Crystal record: CoNi3Pt2 (P3m1)

CoNi3Pt2 was built from CoNi3Cu2 (P3m1; itself made from Ni by substitution) by replacing Cu by Pt.

Structure relaxed by r2SCAN in our DFT code. Also run on that structure: PBEsol+SOC (VASP). Relaxed separately: the hybrid HSE06 (our DFT code) and PBEsol (our DFT code).

Computing times, on virtual CPUs of a shared AMD EPYC server
Method | k-points | One run
r2SCAN (our DFT code) | 16×16×3 | 2.4 min on 1 CPU
PBEsol (our DFT code) | 16×16×3 | 95 s on 1 CPU
PBEsol+SOC (VASP) | 16×16×3 | not given
LAK (VASP) | 16×16×3 | not given
TASK (VASP) | 16×16×3 | not given
HSEsol (our DFT code) | 13×13×3 | 66 s on 12 CPUs
HSE06 (our DFT code) | 13×13×3 | 56 s on 12 CPUs
PBEsol+DMFT (w2dynamics) | 22×22×4 | not given
One run is the wall time to compute the 6-atom cell from scratch, at fixed geometry with those k-points, plus any analysis of its bands, orbitals and charges, which differs between methods. DMFT's k-points and times are for primitive cells, which can have fewer atoms, and one run covers its bands and all the iterations of its loop.

r2SCAN tends to overstate a metal's moments. HSE06 tends to make a metal's bands too wide and its moments too large, so a GGA is often nearer to measurement. The density of states is a broadened average over interpolated bands, and can be 20% or more from the value at the Fermi level itself. The spins were started parallel, and another order may lie lower.

The crystal is trigonal (P3m1). Its primitive cell in fractional coordinates:
a, b, c = 2.629, 2.629, 12.609 Å; α, β, γ = 90°, 90°, 120°
Co 0.3333 0.6667 0.6717
Ni 0 0 0.9816
Ni 0.6667 0.3333 0.827
Ni 0 0 0.5207
Pt 0.6667 0.3333 0.3493
Pt 0.3333 0.6667 0.1499

Property | r2SCAN | HSE06 | PBEsol | PBEsol+SOC
Formation energy (eV/atom) | 0.035 | −0.139 | 0.062 | n/a
Spin moment per atom (μB) | 0.80 | 0.87 | 0.71 | 0.69
Volume per atom (Å³) | 12.58 | 13.27 | 12.32 | n/a
Bulk modulus (GPa) | n/a | n/a | 245 | n/a
Density of states at E_F (states/eV per atom) | 0.94 | 0.34 | 1.41 | 1.44
Shear modulus (GPa) | n/a | n/a | 99 | n/a
Debye temperature from elasticity (K) | n/a | n/a | 383 | n/a
Highest phonon at Γ (cm⁻¹) | 278 | n/a | 290 | n/a

It has no band gap in r2SCAN, and the states at the Fermi level are mainly Ni d and Pt d. It has none in HSEsol or HSE06 either. The force field EAM disagrees on the shear modulus, giving 59 GPa. Local-orbital PBEsol in the program CP2K has no result, as it didn't converge within the allowed steps. Dynamical mean-field theory (PBEsol+DMFT in w2dynamics; U = 7.3 eV and J = 0.88 eV on Co d; U = 8.5 eV and J = 0.93 eV on Ni d) describes the paramagnet at 600 K. Such results depend on U and J. The paramagnet is a metal whose quasiparticles are damped, so its mass enhancement is rough. It has a mass enhancement of 2.7 and unscreened d moments of up to 1.4 μB.

At 0 K, r2SCAN finds no imaginary vibration at the zone centre. In r2SCAN it is unstable against its elements.